Relaxed structures: Co2MnGa

One point defect at a time was put into Co2MnGa: Mn-on-Co antisite; Co-on-Ga antisite. The perfect cell has 32 atoms. Its lattice was held, and the atoms relaxed.

A neutral Mn-on-Co antisite in Co2MnGa (Fm-3m), 32-atom cell, spin-polarized, relaxed in PBEsol (Quantum ESPRESSO) (doubtful):
{"group": "F-43m", "cell": {"a": 11.258}, "sites": [["Co", "4b", 0, 0, 0.5], ["Co", "4c", 0.25, 0.25, 0.25], ["Co", "4d", 0.25, 0.25, 0.75], ["Co", "24f", 0, 0, 0.2495], ["Co", "24g", 0.0008, 0.25, 0.75], ["Ga", "16e", 0.1249, 0.1249, 0.6249], ["Ga", "16e", 0.1274, 0.1274, 0.1274], ["Mn", "4a", 0, 0, 0], ["Mn", "16e", 0.1246, 0.1246, 0.8754], ["Mn", "16e", 0.1247, 0.1247, 0.3753]]}

A neutral Co-on-Ga antisite in Co2MnGa (Fm-3m), 32-atom cell, spin-polarized, relaxed in PBEsol (Quantum ESPRESSO):
{"group": "Fm-3m", "cell": {"a": 11.258}, "sites": [["Co", "4a", 0, 0, 0], ["Co", "32f", 0.1221, 0.1221, 0.1221], ["Co", "32f", 0.1255, 0.1255, 0.3745], ["Ga", "4b", 0, 0, 0.5], ["Ga", "24d", 0, 0.25, 0.25], ["Mn", "8c", 0.25, 0.25, 0.25], ["Mn", "24e", 0, 0, 0.2513]]}
